Ga5NAs3P (R3m)

Ga5NAs3P was derived from Ga5NAs3Sb (R3m; itself made from GaAs by substitution) by replacing Sb by P.

Method
r2SCAN: meta-GGA DFT (VASP), gave the structure
PBEsol: plane-wave DFT (VASP), relaxed for itself
PET-OMat-S: machine-learned potential, relaxed for itself
BEEF-vdW: plane-wave DFT (VASP), relaxed for itself

Computing times, on virtual CPUs of a shared Intel Xeon server
Method | k-points | One run
r2SCAN (VASP) | 9×9×9 | 3.4 min on 8 CPUs
PBEsol (VASP) | 9×9×9 | 4.5 min on 2 CPUs
BEEF-vdW (VASP) | 9×9×9 | 2.5 min on 8 CPUs
HSE06 (VASP) | 8×8×8 | 2.6 h on 16 CPUs
PET-OMat-S | n/a | under 1 s on 1 CPU
One run is the wall time to compute the 10-atom cell from scratch, at fixed geometry with those k-points, plus any analysis of its bands, orbitals and charges, which differs between methods. HSE06 (VASP) takes its exact exchange from every second k-point along each axis.

A machine-learned potential finds that this structure, once disturbed, distorts and gains at least 44 meV per atom. The formation energy's elemental references include orthorhombic P. BEEF-vdW is a GGA with nonlocal correlation for dispersion forces, fitted with surface chemistry in mind. The density of states is a broadened average over interpolated bands, and can be 20% or more from the value at the Fermi level itself.

Structure
Trigonal, R3m (No. 160, hexagonal axes), with a = 3.837 Å, c = 46.905 Å
N 3a (0, 0, 0.2496)
Ga 3a (0, 0, 0.9980), 3a (0, 0, 0.3984), 3a (0, 0, 0.8031), 3a (0, 0, 0.2080), 3a (0, 0, 0.5936)
As 3a (0, 0, 0.4505), 3a (0, 0, 0.8549), 3a (0, 0, 0.6457)
P 3a (0, 0, 0.0482)

Stability
At 0 K, PET-OMat-S finds it unstable, with imaginary vibration in a supercell of 40 atoms (down to 58i cm⁻¹).

Properties
Property | Method and value
Formation energy (eV/atom) | r2SCAN gives −0.307, PBEsol gives −0.200, PET-OMat-S gives −0.202, BEEF-vdW gives −0.196
Volume per atom (Å³) | r2SCAN gives 19.93, PBEsol gives 19.85, PET-OMat-S gives 20.72, BEEF-vdW gives 21.06
Bulk modulus (GPa) | PET-OMat-S gives 69
Density of states at E_F (states/eV per atom) | r2SCAN gives 0.05, PBEsol gives 0.07, BEEF-vdW gives 0.08

It has no band gap in r2SCAN. It has none in HSE06 either.